Cubic Mn3VFe4Co4Si4 from first principles

This crystal was built from VFeCoSi (F-43m) by replacing 75% of the V by Mn in an ordered pattern.

Method
VASP relaxed the cell in PBE, with PBE PAW potentials (Si, V_sv, Mn_pv, Fe, Co), a 500 eV cutoff, Gaussian smearing of 0.1 eV. A copy was also relaxed with the machine-learned potential PET-OMat-S.

Computing times, on virtual CPUs of a shared server
Method | k-points | One run
PBE (VASP) | 5×5×5 | 3 min on 4 CPUs
PET-OMat-S | n/a | under 1 s on 1 CPU
One run is the wall time to compute the 16-atom cell from scratch, at fixed geometry with those k-points, plus any analysis of its bands, orbitals and charges, which differs between methods.

The formation energy's elemental references include antiferromagnetic fcc Mn. The spins were started parallel, and another order may lie lower.

Properties
Property | Method and value
Formation energy (eV/atom) | PBE gives −0.433, PET-OMat-S gives −0.432
Spin moment per atom (μB) | PBE gives 0.87
Volume per atom (Å³) | PBE gives 11.06, PET-OMat-S gives 11.08
Bulk modulus (GPa) | PET-OMat-S gives 209

It has no band gap in PBE, and the states at the Fermi level are mainly Fe d, Mn d and Co d.

Stability
At 0 K, PET-OMat-S finds no imaginary vibration at the zone centre. Its PBE energy of mixing from VFeCoSi and MnFeCoSi in the F-43m structure is −13 meV/atom.

Structure
The crystal is cubic (P-43m). Its primitive cell in extended XYZ format, in Å:
16
Lattice="5.6137 0 0 0 -5.6137 0 0 0 -5.6137" pbc="T T T"
Si 0 0 0
Si 0 -2.807 -2.807
Si 2.807 0 -2.807
Si 2.807 -2.807 0
Mn 2.807 -2.807 -2.807
Mn 2.807 0 0
Mn 0 -2.807 0
V 0 0 -2.807
Fe 1.383 -4.231 -4.19
Fe 1.383 -1.383 -1.424
Fe 4.231 -4.231 -1.424
Fe 4.231 -1.383 -4.19
Co 4.205 -1.409 -1.398
Co 4.205 -4.205 -4.215
Co 1.409 -1.409 -4.215
Co 1.409 -4.205 -1.398